Relaxed structures: In5Ga2P4As3

One point defect at a time was put into In5Ga2P4As3: As vacancy (next to 1 Ga and 3 In); In vacancy (site 2 of 5). The perfect cell has 42 atoms. Its lattice was held, and the atoms relaxed.

In5Ga2P4As3 (Cm), relaxed in r2SCAN:
{"group": "Cm", "cell": {"a": 18.073, "b": 4.14, "c": 10.165, "beta": 111.96}, "sites": [["As", "2a", 0.0815, 0.5, 0.4785], ["As", "2a", 0.1421, 0, 0.1944], ["As", "2a", 0.4231, 0, 0.0263], ["Ga", "2a", 0.0709, 0.5, 0.7147], ["Ga", "2a", 0.1479, 0, 0.4402], ["In", "2a", 0.0003, 0, 0.9891], ["In", "2a", 0.2164, 0.5, 0.1471], ["In", "2a", 0.2745, 0, 0.8467], ["In", "2a", 0.3581, 0.5, 0.5714], ["In", "2a", 0.4336, 0, 0.2907], ["P", "2a", 0.006, 0, 0.7409], ["P", "2a", 0.2028, 0.5, 0.8865], ["P", "2a", 0.2824, 0, 0.6013], ["P", "2a", 0.3603, 0.5, 0.3223]]}

In5Ga2P4As3 (Cm), relaxed in PBEsol:
{"group": "Cm", "cell": {"a": 17.998, "b": 4.125, "c": 10.126, "beta": 111.96}, "sites": [["As", "2a", 0.0817, 0.5, 0.4787], ["As", "2a", 0.1421, 0, 0.1939], ["As", "2a", 0.4229, 0, 0.0263], ["Ga", "2a", 0.0706, 0.5, 0.7149], ["Ga", "2a", 0.148, 0, 0.4402], ["In", "2a", 0.0002, 0, 0.9887], ["In", "2a", 0.2166, 0.5, 0.1469], ["In", "2a", 0.2742, 0, 0.8464], ["In", "2a", 0.3581, 0.5, 0.5716], ["In", "2a", 0.4337, 0, 0.291], ["P", "2a", 0.0059, 0, 0.7408], ["P", "2a", 0.2028, 0.5, 0.8865], ["P", "2a", 0.2827, 0, 0.6015], ["P", "2a", 0.3604, 0.5, 0.3226]]}

In5Ga2P4As3 (Cm), relaxed in r2SCAN+D3(BJ):
{"group": "Cm", "cell": {"a": 17.99, "b": 4.12, "c": 10.118, "beta": 111.95}, "sites": [["As", "2a", 0.0817, 0.5, 0.4787], ["As", "2a", 0.142, 0, 0.1946], ["As", "2a", 0.423, 0, 0.0261], ["Ga", "2a", 0.0708, 0.5, 0.7145], ["Ga", "2a", 0.1479, 0, 0.4403], ["In", "2a", 0.0004, 0, 0.9889], ["In", "2a", 0.2164, 0.5, 0.1472], ["In", "2a", 0.2743, 0, 0.8467], ["In", "2a", 0.3581, 0.5, 0.5715], ["In", "2a", 0.4338, 0, 0.2907], ["P", "2a", 0.0061, 0, 0.7406], ["P", "2a", 0.2026, 0.5, 0.8865], ["P", "2a", 0.2825, 0, 0.6013], ["P", "2a", 0.3604, 0.5, 0.3224]]}

A neutral As vacancy (next to 1 Ga and 3 In) in In5Ga2P4As3 (Cm), 42-atom cell, relaxed in r2SCAN:
41
Lattice="-3.8032 0 9.427 -9.0366 -6.2098 -0.0016 9.0366 -6.2098 0.0016" pbc="T T T"
In -0.014 -8.29 0.104
In -0.014 -4.129 0.104
P 4.9 -8.322 1.07
P -4.123 -6.21 1.061
P 4.9 -4.098 1.07
In -5.649 -8.238 1.383
In 3.519 -6.21 1.442
In -5.649 -4.181 1.383
P 7.868 -6.21 2.36
P -1.082 -8.274 2.46
P -1.082 -4.146 2.46
Ga -2.398 -10.332 2.68
Ga -2.373 -6.21 2.687
Ga -2.398 -2.088 2.68
P -6.63 -8.262 3.75
P 2.409 -6.21 3.793
P -6.63 -4.158 3.75
In -8.154 -6.21 3.962
In 0.927 -8.312 4.106
In 0.927 -4.107 4.106
As -3.415 -6.21 4.938
Ga 4.442 -6.21 4.904
As -3.399 -10.286 4.969
As -3.399 -2.133 4.969
Ga -4.824 -8.242 5.295
Ga -4.824 -4.178 5.295
P -9.104 -6.21 6.345
P 0.11 -8.24 6.521
P 0.11 -4.179 6.521
In -1.418 -6.21 6.707
In -1.42 -10.307 6.795
In -1.42 -2.113 6.795
As -5.629 -8.269 7.615
As -5.629 -4.151 7.615
In -7.192 -6.21 8.025
In 2.192 -8.071 8.143
In 2.192 -4.349 8.143
As -2.509 -10.512 9.167
As -2.292 -6.21 9.197
In 4.534 -6.21 9.191
As -2.509 -1.907 9.167

A neutral As vacancy (next to 1 Ga and 3 In) in In5Ga2P4As3 (Cm), 42-atom cell, relaxed in PBEsol:
41
Lattice="-3.7876 0 9.3908 -8.9991 -6.1881 -0.0014 8.9991 -6.1881 0.0014" pbc="T T T"
In -0.009 -8.265 0.108
In -0.009 -4.112 0.108
P 4.881 -8.292 1.057
P -4.104 -6.188 1.055
P 4.881 -4.084 1.057
In -5.623 -8.209 1.376
In -5.623 -4.167 1.376
In 3.512 -6.188 1.45
P 7.836 -6.188 2.342
P -1.076 -8.246 2.451
P -1.076 -4.13 2.451
Ga -2.386 -10.298 2.668
Ga -2.355 -6.188 2.674
Ga -2.386 -2.079 2.668
P -6.605 -8.235 3.731
P -6.605 -4.141 3.731
P 2.389 -6.188 3.781
In -8.119 -6.188 3.936
In 0.92 -8.283 4.089
In 0.92 -4.093 4.089
As -3.402 -6.188 4.919
Ga 4.417 -6.188 4.909
As -3.38 -10.244 4.953
As -3.38 -2.132 4.953
Ga -4.806 -8.213 5.277
Ga -4.806 -4.163 5.277
P -9.069 -6.188 6.311
P 0.113 -8.209 6.499
P 0.113 -4.168 6.499
In -1.413 -6.188 6.679
In -1.41 -10.267 6.771
In -1.41 -2.109 6.771
As -5.609 -8.247 7.594
As -5.609 -4.13 7.594
In -7.169 -6.188 7.991
In 2.184 -8.024 8.107
In 2.184 -4.352 8.107
As -2.505 -10.49 9.134
In 4.5 -6.188 9.146
As -2.505 -1.886 9.134
As -2.278 -6.188 9.165

A neutral As vacancy (next to 1 Ga and 3 In) in In5Ga2P4As3 (Cm), 42-atom cell, relaxed in r2SCAN+D3(BJ):
41
Lattice="-3.7851 0 9.3834 -8.995 -6.1795 -0.0022 8.995 -6.1795 0.0022" pbc="T T T"
In -0.014 -8.25 0.106
In -0.014 -4.109 0.106
P 4.881 -8.283 1.059
P -4.101 -6.18 1.054
P 4.881 -4.076 1.059
In -5.623 -8.198 1.372
In 3.508 -6.18 1.443
In -5.623 -4.161 1.372
P 7.83 -6.18 2.341
P -1.079 -8.234 2.452
P -1.079 -4.125 2.452
Ga -2.387 -10.282 2.669
Ga -2.359 -6.18 2.674
Ga -2.387 -2.077 2.669
P -6.598 -8.222 3.73
P -6.598 -4.137 3.73
P 2.398 -6.18 3.783
In -8.117 -6.18 3.932
In 0.922 -8.272 4.088
In 0.922 -4.087 4.088
As -3.399 -6.18 4.915
Ga 4.42 -6.18 4.901
As -3.382 -10.234 4.951
As -3.382 -2.125 4.951
Ga -4.802 -8.201 5.27
Ga -4.802 -4.159 5.27
P -9.065 -6.18 6.306
P 0.114 -8.198 6.496
P 0.114 -4.161 6.496
In -1.414 -6.18 6.678
In -1.412 -10.253 6.766
In -1.412 -2.106 6.766
As -5.603 -8.228 7.58
As -5.603 -4.131 7.58
In -7.164 -6.18 7.983
In 2.191 -8.022 8.099
In 2.191 -4.337 8.099
As -2.502 -10.468 9.126
In 4.501 -6.18 9.134
As -2.502 -1.891 9.126
As -2.278 -6.18 9.16

A neutral In vacancy (site 2 of 5) in In5Ga2P4As3 (Cm), 42-atom cell, relaxed in r2SCAN:
41
Lattice="-3.8032 0 9.427 -9.0366 -6.2098 -0.0016 9.0366 -6.2098 0.0016" pbc="T T T"
In 8.893 -6.237 0.037
In -0.143 -4.113 0.036
In -0.05 -8.28 0.124
P 5.024 -8.28 0.878
P -4.104 -6.195 1.063
P 4.933 -4.155 1.064
In -5.541 -8.28 1.432
In 3.534 -6.287 1.413
In -5.502 -4.063 1.411
P 7.935 -6.219 2.431
P -1.101 -4.131 2.43
P -1.098 -8.28 2.478
Ga -2.44 -2.07 2.629
Ga -2.38 -10.366 2.704
Ga -2.381 -6.194 2.704
P 2.441 -6.224 3.74
P -6.596 -4.126 3.738
P -6.604 -8.28 3.756
In -8.087 -6.197 4.02
In 0.949 -4.152 4.021
In 0.928 -8.28 4.128
As -3.455 -2.07 4.915
As -3.437 -10.354 4.971
As -3.437 -6.206 4.971
Ga -4.786 -8.28 5.297
Ga 4.202 -6.244 5.344
Ga -4.835 -4.105 5.342
P -9.074 -6.199 6.379
P -0.037 -4.151 6.38
P 0.19 -8.28 6.553
In -1.398 -10.27 6.698
In -1.398 -6.29 6.698
In -1.485 -2.07 6.687
As -5.648 -8.28 7.609
As 3.221 -6.52 7.603
As -5.815 -3.83 7.602
In -7.133 -6.105 8.035
In 1.904 -4.245 8.037
As -2.338 -10.371 9.162
As -2.338 -6.188 9.162
As -2.331 -2.07 9.176

A neutral In vacancy (site 2 of 5) in In5Ga2P4As3 (Cm), 42-atom cell, relaxed in PBEsol:
41
Lattice="-3.7876 0 9.3908 -8.9991 -6.1881 -0.0014 8.9991 -6.1881 0.0014" pbc="T T T"
In 8.832 -6.217 0.016
In -0.167 -4.096 0.015
In -0.047 -8.251 0.143
P 5.021 -8.251 0.806
P -4.087 -6.169 1.056
P 4.912 -4.145 1.058
In -5.518 -8.251 1.421
In 3.526 -6.276 1.401
In -5.473 -4.037 1.4
P 7.903 -6.2 2.415
P -1.096 -4.114 2.414
P -1.093 -8.251 2.49
Ga -2.435 -2.063 2.595
Ga -2.37 -10.334 2.701
Ga -2.37 -6.167 2.701
P -6.576 -8.251 3.737
P 2.436 -6.21 3.72
P -6.563 -4.103 3.719
In -8.048 -6.17 3.994
In 0.951 -4.143 3.995
In 0.924 -8.251 4.135
As -3.441 -2.063 4.885
As -3.424 -10.324 4.967
As -3.424 -6.177 4.967
Ga -4.764 -8.251 5.282
Ga 4.175 -6.229 5.348
Ga -4.824 -4.085 5.347
P -9.027 -6.169 6.348
P -0.028 -4.145 6.35
P 0.259 -8.251 6.585
In -1.469 -2.063 6.65
In -1.374 -10.215 6.672
In -1.374 -6.287 6.672
As -5.625 -8.251 7.593
As 3.142 -6.599 7.587
As -5.857 -3.714 7.585
In -7.093 -6.064 8.004
In 1.906 -4.25 8.006
As -2.332 -10.342 9.123
As -2.332 -6.159 9.123
As -2.326 -2.063 9.129

A neutral In vacancy (site 2 of 5) in In5Ga2P4As3 (Cm), 42-atom cell, relaxed in r2SCAN+D3(BJ):
41
Lattice="-3.7851 0 9.3834 -8.995 -6.1795 -0.0022 8.995 -6.1795 0.0022" pbc="T T T"
In 8.841 -6.209 0.031
In -0.154 -4.091 0.028
In -0.052 -8.239 0.133
P 5.01 -8.239 0.845
P -4.081 -6.163 1.057
P 4.914 -4.136 1.059
In -5.515 -8.239 1.422
In 3.521 -6.261 1.401
In -5.474 -4.039 1.398
P 7.897 -6.19 2.42
P -1.098 -4.11 2.418
P -1.095 -8.239 2.479
Ga -2.431 -2.06 2.607
Ga -2.369 -10.317 2.697
Ga -2.369 -6.162 2.697
P -6.571 -8.239 3.737
P 2.434 -6.196 3.719
P -6.561 -4.103 3.717
In -8.048 -6.166 3.995
In 0.947 -4.134 3.997
In 0.925 -8.239 4.12
As -3.439 -2.06 4.885
As -3.422 -10.306 4.954
As -3.422 -6.173 4.954
Ga -4.762 -8.239 5.275
Ga 4.182 -6.217 5.327
Ga -4.813 -4.083 5.324
P -9.028 -6.166 6.347
P -0.033 -4.133 6.349
P 0.212 -8.239 6.546
In -1.388 -10.214 6.67
In -1.388 -6.265 6.67
In -1.477 -2.06 6.651
As -5.621 -8.239 7.577
As 3.185 -6.525 7.57
As -5.81 -3.774 7.568
In -7.095 -6.067 7.996
In 1.9 -4.232 7.998
As -2.331 -10.325 9.121
As -2.331 -6.154 9.121
As -2.32 -2.06 9.13
